Relaxed structures: Ga2AlN3

Biaxial strain was applied to Ga2AlN3 in the (0001) plane. Positive strain is tensile. Indices refer to the conventional cell of the ordered crystal (P3m1). On the cubic axes of the simpler crystal in which Al and Ga aren't told apart, (0001) is of the type {111}. The atoms and the rest of the lattice relaxed, so that the only stress is the imposed one.

Ga2AlN3 (P3m1), +1.5% biaxial strain in the (0001) plane, relaxed in PBEsol (VASP):
{"group": "P3m1", "cell": {"a": 3.199, "c": 7.671}, "sites": [["Al", "1b", "1/3", "2/3", 0.6655], ["Ga", "1a", 0, 0, 0.9967], ["Ga", "1c", "2/3", "1/3", 0.3346], ["N", "1a", 0, 0, 0.2507], ["N", "1b", "1/3", "2/3", 0.9121], ["N", "1c", "2/3", "1/3", 0.5904]]}

Ga2AlN3 (P3m1), +4.5% biaxial strain in the (0001) plane, relaxed in PBEsol (VASP):
{"group": "P3m1", "cell": {"a": 3.294, "c": 7.584}, "sites": [["Al", "1b", "1/3", "2/3", 0.6642], ["Ga", "1a", 0, 0, 0.995], ["Ga", "1c", "2/3", "1/3", 0.3328], ["N", "1a", 0, 0, 0.2523], ["N", "1b", "1/3", "2/3", 0.9139], ["N", "1c", "2/3", "1/3", 0.5918]]}

Ga2AlN3 (P3m1), +4.5% biaxial strain in the (0001) plane, other dimensions held, relaxed in PBEsol (VASP):
{"group": "P3m1", "cell": {"a": 3.294, "c": 7.718}, "sites": [["Al", "1b", "1/3", "2/3", 0.6651], ["Ga", "1a", 0, 0, 0.996], ["Ga", "1c", "2/3", "1/3", 0.3338], ["N", "1a", 0, 0, 0.2514], ["N", "1b", "1/3", "2/3", 0.9129], ["N", "1c", "2/3", "1/3", 0.5909]]}
